Trigonal PbGeSi8 from first principles

PbGeSi8 was derived from SnGeSi8 (R3m; itself made from Si by substitution) by replacing Sn by Pb.

Structure relaxed by r2SCAN in our DFT code. Relaxed separately: PBEsol (our DFT code).

Computing times, on virtual CPUs of a shared AMD EPYC server
Method | k-points | One run
r2SCAN (our DFT code) | 9×9×9 | 2.9 min on 1 CPU
PBEsol (our DFT code) | 9×9×9 | 99 s on 1 CPU
v2-sregTM (VASP) | 9×9×9 | not given
r2SCAN+SOC (our DFT code) | 9×9×9 | 4.8 min on 2 CPUs
HSE06 (our DFT code) | 9×9×9 | 2.2 min on 16 CPUs
One run is the wall time to compute the 10-atom cell from scratch, at fixed geometry with those k-points, plus any analysis of its bands, orbitals and charges, which differs between methods.

For the thermal conductivity, force constants were fitted to randomly displaced supercells, with k-meshes of their own, for the phonons' Boltzmann equation with three-phonon, four-phonon and isotope scattering. The crystal is perfect, ordered and at its 0 K volume, and conduction and scattering by electrons are left out. With r2SCAN or PBEsol, half of about 90 measured crystals came within a fifth and nine in ten within a factor of 2, not counting the softest and most anharmonic, for which no value is given. Where a gap was too narrow for Born charges, long-range dipole forces are left out, which in tests changed a value by up to about 10%. A random alloy can conduct several times less than an ordered one, and tens of times less if its masses differ widely. A learned potential lacks long-range dipole forces, and is typically 10 to 25% from DFT.

Trigonal, R3m (No. 160, hexagonal axes), with a = 3.952 Å, c = 48.791 Å
Si 3a (0, 0, 0.1438), 3a (0, 0, 0.0960), 3a (0, 0, 0.5550), 3a (0, 0, 0.9032), 3a (0, 0, 0.3504), 3a (0, 0, 0.3022), 3a (0, 0, 0.7474), 3a (0, 0, 0.6990)
Ge 3a (0, 0, 0.9527)
Pb 3a (0, 0, 0.5005)

Property | Method and value
Formation energy (eV/atom) | r2SCAN gives 0.147, PBEsol gives 0.150
Volume per atom (Å³) | r2SCAN gives 22.00, PBEsol gives 21.81
Mean lattice thermal conductivity at 300 K (W/(m K)) | r2SCAN gives 28.7, PBEsol gives 13.7
Bulk modulus (GPa) | PBEsol gives 79

It has no band gap in r2SCAN, and the states at the Fermi level are mainly Si p and Si s. It has none in HSE06 either. The tight-binding model GFN1-xTB disagrees on the volume per atom, giving 23.87 Å³.

At 0 K, r2SCAN finds no imaginary vibration at the zone centre. In r2SCAN it is unstable against its elements.